Crystal record: LiTlMoF6 (P312)

This crystal was derived from LiTlTiF6 (P312) by replacing Ti by Mo.

Structure relaxed by r2SCAN in our DFT code. Also run on that structure: PBEsol+SOC (VASP). Relaxed separately: PBEsol (our DFT code).

Computing times, on virtual CPUs of a shared AMD EPYC server
Method | k-points | One run
r2SCAN (our DFT code) | 7×7×6 | 1.7 min on 1 CPU
PBEsol (our DFT code) | 7×7×6 | 62 s on 1 CPU
PBEsol+SOC (VASP) | 7×7×6 | not given
r2SCAN+rVV10 (our DFT code) | 7×7×6 | 74 s on 1 CPU
mTASK (VASP) | 7×7×6 | not given
One run is the wall time to compute the 9-atom cell from scratch, at fixed geometry with those k-points, plus any analysis of its bands, orbitals and charges, which differs between methods.

r2SCAN often misses the gap of magnetic compounds like this one. Bulk LiTlMoF6 was computed with parallel spins. At its relaxed geometry under PBEsol, the lower of two antiparallel starts ends within 15 meV per magnetic atom, so the true order is left open.

data_LiTlMoF6
_symmetry_space_group_name_H-M 'P312'
_symmetry_Int_Tables_number 149
_cell_length_a 5.321
_cell_length_b 5.321
_cell_length_c 6.053
_cell_angle_alpha 90
_cell_angle_beta 90
_cell_angle_gamma 120
loop_
_atom_site_label
_atom_site_fract_x
_atom_site_fract_y
_atom_site_fract_z
Li1 0 0 0
F1 0.3429 0.2982 0.1792
Mo1 0.6667 0.3333 0
Tl1 0.3333 0.6667 0.5

At 0 K, r2SCAN finds it unstable, with imaginary vibration at the zone centre (down to 1148i cm⁻¹), though PBEsol finds no imaginary vibration at the zone centre.

Formation energy (eV/atom): r2SCAN gives −2.652, PBEsol gives −2.405
Spin moment per atom (μB): r2SCAN gives 0.22, PBEsol gives 0.22, PBEsol+SOC gives 0.22
Volume per atom (Å³): r2SCAN gives 16.49, PBEsol gives 16.51
Bulk modulus (GPa): PBEsol gives 28

It has no band gap in r2SCAN, and the states at the Fermi level are mainly Mo d and F p. The hybrid HSE06 in our DFT code has no result, as its electronic state failed the program's own checks. The hybrid HSE06 in the program VASP has no result, as it failed a test of convergence.